Relaxed structures: Al5InN6

Films of Al5InN6 with (010) faces were cut to different thicknesses. Each has the bulk's composition, and bare surfaces. Indices refer to the conventional cell of the ordered crystal (C2/m). On the cubic axes of the simpler crystal in which Al and In aren't told apart, (010) is of the type {110}. The in-plane lattice was held at the bulk's, and all atoms relaxed.

The (010) surface of Al5InN6 (C2/m), 4.4 Å film, relaxed in PBEsol (GPAW):
12
Lattice="5.1058 -0.0001 0 -1.7053 4.8207 0 0 0 16.122" pbc="T T F"
N 3.459 1.285 6.562
N -0.059 3.535 6.562
Al 0 0 6.664
Al 1.7 2.41 6.664
In 2.553 0 8.061
N 0.747 1.278 8.061
Al -0.853 2.41 8.061
N 2.653 3.543 8.061
Al 0 0 9.458
Al 1.7 2.41 9.458
N 3.459 1.285 9.56
N -0.059 3.535 9.56

The (010) surface of Al5InN6 (C2/m), 8.9 Å film, relaxed in PBEsol (GPAW):
24
Lattice="5.1058 -0.0001 0 -1.7053 4.8207 0 0 0 20.5501" pbc="T T F"
N 3.449 1.273 6.533
N -0.049 3.547 6.533
Al 0 0 6.713
Al 1.7 2.41 6.711
Al -0.853 2.41 7.874
In 2.553 0 7.968
N 0.74 1.282 8.005
N 2.66 3.539 8.005
Al 0 0 9.618
N 3.411 1.235 9.638
Al 1.7 2.41 9.607
N -0.01 3.586 9.638
Al 2.553 0 10.943
N 0.842 1.175 10.912
Al -0.853 2.41 10.932
N 2.558 3.645 10.912
N 3.513 1.129 12.545
N -0.112 3.692 12.545
In 1.7 2.41 12.582
Al 0 0 12.677
Al 2.553 0 13.839
Al -0.853 2.41 13.837
N 0.804 1.137 14.017
N 2.597 3.684 14.017

The (010) surface of Al5InN6 (C2/m), 13.3 Å film, relaxed in PBEsol (GPAW):
36
Lattice="5.1058 -0.0001 0 -1.7053 4.8207 0 0 0 24.9781" pbc="T T F"
N 3.449 1.279 6.538
N -0.049 3.541 6.538
Al 0 0 6.704
Al 1.7 2.41 6.707
Al -0.853 2.41 7.902
In 2.553 0 7.97
N 0.74 1.276 8.011
N 2.66 3.544 8.011
Al 0 0 9.579
N 3.406 1.249 9.624
Al 1.7 2.41 9.579
N -0.005 3.571 9.624
N 0.832 1.155 10.92
N 2.568 3.666 10.92
Al 2.553 0 10.98
Al -0.853 2.41 10.972
Al 0 0 12.489
N 3.505 1.139 12.489
In 1.7 2.41 12.489
N -0.104 3.682 12.489
Al 2.553 0 13.998
Al -0.853 2.41 14.006
N 0.832 1.155 14.058
N 2.568 3.666 14.058
Al 0 0 15.399
N 3.406 1.249 15.354
Al 1.7 2.41 15.399
N -0.005 3.571 15.354
In 2.553 0 17.008
N 0.74 1.276 16.967
N 2.66 3.544 16.967
Al -0.853 2.41 17.076
Al 0 0 18.274
Al 1.7 2.41 18.272
N 3.449 1.279 18.441
N -0.049 3.541 18.441
